Relaxed structures: Fe5Co6Al

The outermost plane of Co on both faces of a (001) film of Fe5Co6Al was replaced by Ni, Cu or Ir. The film has 24 atoms in its cell. They relaxed, at the in-plane lattice that an earlier step gave it.

A (001) film of Fe5Co6Al, about 12 Å thick ({110} on the underlying cubic axes), spin-polarized, relaxed in PBEsol:
24
Lattice="5.6121 0 0 0 3.9678 0 0 0 22.9656" pbc="T T F"
Fe 0 0 6.544
Fe 2.806 0 6.483
Co 1.426 1.984 6.606
Co 4.186 1.984 6.606
Co 1.439 0 8.499
Co 4.174 0 8.499
Al 0 1.984 8.529
Fe 2.806 1.984 8.486
Fe 0 0 10.471
Fe 2.806 0 10.491
Co 1.42 1.984 10.525
Co 4.193 1.984 10.525
Co 1.387 0 12.44
Co 4.226 0 12.44
Fe 0 1.984 12.475
Fe 2.806 1.984 12.495
Al 2.806 0 14.436
Fe 0 0 14.479
Co 1.368 1.984 14.466
Co 4.245 1.984 14.466
Co 1.38 0 16.359
Co 4.232 0 16.359
Fe 2.806 1.984 16.421
Fe 0 1.984 16.483

A (001) film of Fe5Co6Al, about 12 Å thick ({110} on the underlying cubic axes), with Ni for the outermost Co, spin-polarized, relaxed in PBEsol:
24
Lattice="5.6121 0 0 0 3.9678 0 0 0 23.0003" pbc="T T F"
Fe 0 0 6.519
Fe 2.806 0 6.478
Ni 1.401 1.984 6.644
Ni 4.211 1.984 6.644
Co 1.436 0 8.481
Co 4.176 0 8.481
Fe 2.806 1.984 8.547
Al 0 1.984 8.561
Fe 0 0 10.484
Fe 2.806 0 10.5
Co 1.42 1.984 10.543
Co 4.192 1.984 10.543
Co 1.386 0 12.458
Co 4.226 0 12.458
Fe 0 1.984 12.5
Fe 2.806 1.984 12.516
Al 2.806 0 14.439
Fe 0 0 14.454
Co 1.37 1.984 14.519
Co 4.242 1.984 14.519
Ni 1.405 0 16.356
Ni 4.207 0 16.356
Fe 0 1.984 16.522
Fe 2.806 1.984 16.481

A (001) film of Fe5Co6Al, about 12 Å thick ({110} on the underlying cubic axes), with Cu for the outermost Co, spin-polarized, relaxed in PBEsol:
24
Lattice="5.6121 0 0 0 3.9678 0 0 0 23.0003" pbc="T T F"
Cu 1.367 1.984 6.404
Cu 4.245 1.984 6.404
Fe 0 0 6.672
Fe 2.806 0 6.691
Fe 2.806 1.984 8.446
Al 0 1.984 8.499
Co 1.415 0 8.568
Co 4.197 0 8.568
Fe 0 0 10.525
Fe 2.806 0 10.524
Co 1.42 1.984 10.52
Co 4.192 1.984 10.52
Co 1.386 0 12.48
Co 4.226 0 12.48
Fe 0 1.984 12.476
Fe 2.806 1.984 12.475
Co 1.391 1.984 14.432
Co 4.221 1.984 14.432
Al 2.806 0 14.501
Fe 0 0 14.554
Fe 0 1.984 16.31
Fe 2.806 1.984 16.328
Cu 1.439 0 16.596
Cu 4.173 0 16.596

A (001) film of Fe5Co6Al, about 12 Å thick ({110} on the underlying cubic axes), with Ir for the outermost Co, spin-polarized, relaxed in PBEsol:
24
Lattice="5.6121 0 0 0 3.9678 0 0 0 23.0003" pbc="T T F"
Fe 2.806 0 6.273
Fe 0 0 6.363
Ir 1.401 1.984 6.545
Ir 4.212 1.984 6.545
Co 1.44 0 8.466
Co 4.172 0 8.466
Al 0 1.984 8.579
Fe 2.806 1.984 8.582
Fe 0 0 10.459
Fe 2.806 0 10.483
Co 1.417 1.984 10.561
Co 4.195 1.984 10.561
Co 1.389 0 12.439
Co 4.224 0 12.439
Fe 0 1.984 12.517
Fe 2.806 1.984 12.541
Fe 0 0 14.418
Al 2.806 0 14.421
Co 1.366 1.984 14.535
Co 4.246 1.984 14.535
Ir 1.405 0 16.456
Ir 4.207 0 16.456
Fe 2.806 1.984 16.638
Fe 0 1.984 16.727
